Relaxed structures: SnZnSSe

The amount of Br in a sheet of SnZnSSe was varied, by putting it in place of one Se atom in cells of 36 and 16 atoms. In each cell the atoms and the in-plane lattice relaxed.

A sheet of SnZnSSe, relaxed in r2SCAN+rVV10:
4
Lattice="-1.9298 3.3425 0 -1.9298 -3.3425 0 0 0 17.944" pbc="T T F"
S 0 0 6.563
Zn -1.93 1.114 6.867
Sn -1.93 1.114 9.886
Se 0 0 11.42

A sheet of SnZnSSe, relaxed in HISS:
4
Lattice="-1.9344 3.3504 0 -1.9344 -3.3504 0 0 0 17.944" pbc="T T F"
S 0 0 6.528
Zn -1.934 1.117 6.685
Sn -1.934 1.117 10.009
Se 0 0 11.514

Br substituting for Se in a sheet of SnZnSSe, 11.1% Br, spin-polarized, relaxed in r2SCAN:
36
Lattice="-5.7764 10.005 0 -5.7764 -10.005 0 0 0 17.944" pbc="T T F"
S 0 0 5.983
S -5.776 -3.335 6.223
S -5.776 3.335 6.191
Zn -9.679 1.082 6.602
Zn -1.874 1.082 6.602
Zn -5.776 7.842 6.602
S -7.714 0.006 6.797
S -3.839 0.006 6.797
S -9.628 3.322 6.797
S -1.924 3.322 6.797
S -7.691 6.677 6.797
S -3.862 6.677 6.797
Zn -5.776 -5.49 6.883
Zn -7.643 -2.258 6.883
Zn -3.91 -2.258 6.883
Zn -5.776 1.192 6.892
Zn -7.632 4.406 6.892
Zn -3.921 4.406 6.892
Sn -9.72 1.058 9.833
Sn -1.832 1.058 9.833
Sn -5.776 7.889 9.833
Sn -5.776 -5.439 9.938
Sn -7.599 -2.283 9.938
Sn -3.954 -2.283 9.938
Sn -5.776 1.217 9.914
Sn -7.61 4.394 9.914
Sn -3.942 4.394 9.914
Se -7.684 -6.696 11.343
Se -3.869 -6.696 11.343
Se -9.641 -3.306 11.343
Se -1.912 -3.306 11.343
Se -7.734 -0.002 11.343
Se -3.819 -0.002 11.343
Se -5.776 -3.335 11.641
Se -5.776 3.335 11.599
Br 0 0 11.959

Br substituting for Se in a sheet of SnZnSSe, 11.1% Br, spin-polarized, relaxed in PBEsol:
36
Lattice="-5.7072 9.8852 0 -5.7072 -9.8852 0 0 0 17.944" pbc="T T F"
S 0 0 5.832
S -5.707 -3.295 6.148
S -5.707 3.295 6.124
Zn -9.59 1.054 6.6
Zn -1.825 1.054 6.6
Zn -5.707 7.778 6.6
Zn -5.707 -5.384 6.973
Zn -7.517 -2.25 6.973
Zn -3.898 -2.25 6.973
S -7.633 0.011 6.951
S -3.781 0.011 6.951
Zn -5.707 1.221 6.99
S -9.514 3.269 6.951
S -1.9 3.269 6.951
Zn -7.503 4.332 6.99
Zn -3.911 4.332 6.99
S -7.588 6.605 6.951
S -3.826 6.605 6.951
Sn -9.626 1.033 9.697
Sn -1.789 1.033 9.697
Sn -5.707 7.82 9.697
Sn -5.707 -5.318 9.896
Sn -7.459 -2.284 9.896
Sn -3.955 -2.284 9.896
Sn -5.707 1.25 9.879
Sn -7.478 4.317 9.879
Sn -3.936 4.317 9.879
Se -7.584 -6.632 11.258
Se -3.831 -6.632 11.258
Se -9.535 -3.252 11.258
Se -1.879 -3.252 11.258
Se -7.659 -0.001 11.258
Se -3.756 -0.001 11.258
Se -5.707 3.295 11.644
Se -5.707 -3.295 11.686
Br 0 0 11.835

Br substituting for Se in a sheet of SnZnSSe, 11.1% Br, spin-polarized, relaxed in r2SCAN+rVV10:
36
Lattice="-5.7408 9.9434 0 -5.7408 -9.9434 0 0 0 17.944" pbc="T T F"
S 0 0 5.91
S -5.741 -3.314 6.19
S -5.741 3.314 6.165
Zn -9.631 1.068 6.597
Zn -1.851 1.068 6.597
Zn -5.741 7.806 6.597
Zn -5.741 -5.436 6.936
Zn -7.578 -2.254 6.936
Zn -3.904 -2.254 6.936
S -7.671 0.007 6.861
S -3.811 0.007 6.861
Zn -5.741 1.205 6.947
S -9.57 3.296 6.861
S -1.911 3.296 6.861
Zn -7.568 4.369 6.947
Zn -3.914 4.369 6.947
S -7.64 6.64 6.861
S -3.842 6.64 6.861
Sn -9.676 1.043 9.768
Sn -1.806 1.043 9.768
Sn -5.741 7.858 9.768
Sn -5.741 -5.38 9.92
Sn -7.53 -2.282 9.92
Sn -3.952 -2.282 9.92
Sn -5.741 1.229 9.898
Sn -7.547 4.357 9.898
Sn -3.935 4.357 9.898
Se -7.632 -6.662 11.301
Se -3.849 -6.662 11.301
Se -9.586 -3.279 11.301
Se -1.896 -3.279 11.301
Se -7.694 -0.003 11.301
Se -3.787 -0.003 11.301
Se -5.741 3.314 11.615
Se -5.741 -3.314 11.66
Br 0 0 11.917

Br substituting for Se in a sheet of SnZnSSe, 11.1% Br, spin-polarized, relaxed in HSE06:
36
Lattice="-5.7838 10.0178 0 -5.7838 -10.0178 0 0 0 17.944" pbc="T T F"
S 0 0 5.842
S -5.784 -3.339 6.097
S -5.784 3.339 6.09
Zn -9.695 1.081 6.508
Zn -1.872 1.081 6.508
Zn -5.784 7.856 6.508
Zn -5.784 -5.497 6.77
Zn -7.653 -2.26 6.77
Zn -3.915 -2.26 6.77
S -7.734 0.009 6.847
S -3.834 0.009 6.847
Zn -5.784 1.194 6.81
S -9.643 3.316 6.847
S -1.925 3.316 6.847
Zn -7.642 4.412 6.81
Zn -3.926 4.412 6.81
S -7.693 6.693 6.847
S -3.875 6.693 6.847
Sn -9.714 1.07 9.896
Sn -1.853 1.07 9.896
Sn -5.784 7.878 9.896
Sn -5.784 -5.429 9.995
Sn -7.593 -2.295 9.995
Sn -3.974 -2.295 9.995
Sn -5.784 1.233 9.965
Sn -7.608 4.392 9.965
Sn -3.96 4.392 9.965
Se -7.696 -6.697 11.389
Se -3.872 -6.697 11.389
Se -9.648 -3.316 11.389
Se -1.919 -3.316 11.389
Se -7.736 -0.004 11.389
Se -3.832 -0.004 11.389
Se -5.784 -3.339 11.714
Se -5.784 3.339 11.662
Br 0 0 11.973

Br substituting for Se in a sheet of SnZnSSe, 11.1% Br, spin-polarized, relaxed in HISS:
36
Lattice="-5.7585 9.9739 0 -5.7585 -9.9739 0 0 0 17.944" pbc="T T F"
S 0 0 5.92
S -5.758 -3.325 6.15
S -5.758 3.325 6.144
Zn -9.644 1.082 6.515
Zn -1.873 1.082 6.515
Zn -5.758 7.811 6.515
Zn -5.758 -5.484 6.754
Zn -7.629 -2.245 6.754
Zn -3.888 -2.245 6.754
S -7.696 0.007 6.811
S -3.821 0.007 6.811
Zn -5.758 1.174 6.789
S -9.6 3.306 6.811
S -1.917 3.306 6.811
Zn -7.621 4.4 6.789
Zn -3.896 4.4 6.789
S -7.663 6.661 6.811
S -3.854 6.661 6.811
Sn -9.667 1.068 9.914
Sn -1.85 1.068 9.914
Sn -5.758 7.838 9.914
Sn -5.758 -5.413 10.008
Sn -7.567 -2.28 10.008
Sn -3.95 -2.28 10.008
Sn -5.758 1.219 9.976
Sn -7.582 4.377 9.976
Sn -3.935 4.377 9.976
Se -7.664 -6.668 11.393
Se -3.853 -6.668 11.393
Se -9.607 -3.303 11.393
Se -1.91 -3.303 11.393
Se -7.701 -0.003 11.393
Se -3.816 -0.003 11.393
Se -5.758 3.325 11.643
Se -5.758 -3.325 11.698
Br 0 0 11.978

Br substituting for Se in a sheet of SnZnSSe, 25% Br, spin-polarized, relaxed in r2SCAN:
16
Lattice="-3.8735 6.7091 0 -3.8735 -6.7091 0 0 0 17.944" pbc="T T F"
S 0 0 6.388
S -5.807 -3.353 6.567
S -1.94 -3.353 6.567
S -3.873 -0.004 6.567
Zn -5.823 1.111 6.733
Zn -1.924 1.111 6.733
Zn -3.873 4.487 6.733
Zn -3.873 -2.236 6.882
Sn -5.607 1.236 9.877
Sn -2.14 1.236 9.877
Sn -3.873 4.238 9.877
Sn -3.873 -2.236 9.999
Se -5.801 -3.349 11.523
Se -1.946 -3.349 11.523
Se -3.873 -0.01 11.523
Br 0 0 11.574

Br substituting for Se in a sheet of SnZnSSe, 25% Br, spin-polarized, relaxed in PBEsol:
16
Lattice="-3.8452 6.66 0 -3.8452 -6.66 0 0 0 17.944" pbc="T T F"
S 0 0 6.39
S -5.761 -3.326 6.622
S -1.929 -3.326 6.622
S -3.845 -0.008 6.622
Zn -5.788 1.099 6.836
Zn -1.903 1.099 6.836
Zn -3.845 4.463 6.836
Zn -3.845 -2.22 7.036
Sn -5.568 1.225 9.791
Sn -2.122 1.225 9.791
Sn -3.845 4.21 9.791
Sn -3.845 -2.22 9.938
Se -5.763 -3.327 11.456
Se -1.928 -3.327 11.456
Se -3.845 -0.006 11.456
Br 0 0 11.468

Br substituting for Se in a sheet of SnZnSSe, 25% Br, spin-polarized, relaxed in r2SCAN+rVV10:
16
Lattice="-3.8558 6.6784 0 -3.8558 -6.6784 0 0 0 17.944" pbc="T T F"
S 0 0 6.377
S -5.778 -3.336 6.596
S -1.933 -3.336 6.596
S -3.856 -0.006 6.596
Zn -5.801 1.103 6.776
Zn -1.911 1.103 6.776
Zn -3.856 4.472 6.776
Zn -3.856 -2.226 6.971
Sn -5.589 1.225 9.835
Sn -2.122 1.225 9.835
Sn -3.856 4.228 9.835
Sn -3.856 -2.226 9.969
Se -5.777 -3.335 11.486
Se -1.935 -3.335 11.486
Se -3.856 -0.008 11.486
Br 0 0 11.549

Br substituting for Se in a sheet of SnZnSSe, 25% Br, spin-polarized, relaxed in HSE06:
16
Lattice="-3.8917 6.7405 0 -3.8917 -6.7405 0 0 0 17.944" pbc="T T F"
S 0 0 6.261
S -1.945 -3.37 6.572
S -3.892 0 6.572
Zn -5.855 1.113 6.624
Zn -1.928 1.113 6.624
S -1.946 3.37 6.572
Zn -3.892 4.514 6.624
Zn -3.892 -2.247 6.745
Sn -5.619 1.25 9.957
Sn -2.165 1.25 9.957
Sn -3.892 4.241 9.957
Sn -3.892 -2.247 10.087
Se -5.832 -3.367 11.598
Se -1.951 -3.367 11.598
Se -3.892 -0.006 11.598
Br 0 0 11.596

Br substituting for Se in a sheet of SnZnSSe, 25% Br, spin-polarized, relaxed in HISS:
16
Lattice="-3.8673 6.6984 0 -3.8673 -6.6984 0 0 0 17.944" pbc="T T F"
S 0 0 6.277
S -3.867 0.001 6.576
Zn -5.816 1.107 6.603
Zn -1.918 1.107 6.603
S -5.8 3.348 6.576
S -1.935 3.348 6.576
Zn -3.867 4.483 6.603
Zn -3.867 -2.233 6.723
Sn -5.596 1.235 9.968
Sn -2.138 1.235 9.968
Sn -3.867 4.229 9.968
Sn -3.867 -2.233 10.09
Se -5.797 -3.347 11.587
Se -1.937 -3.347 11.587
Se -3.867 -0.004 11.587
Br 0 0 11.65
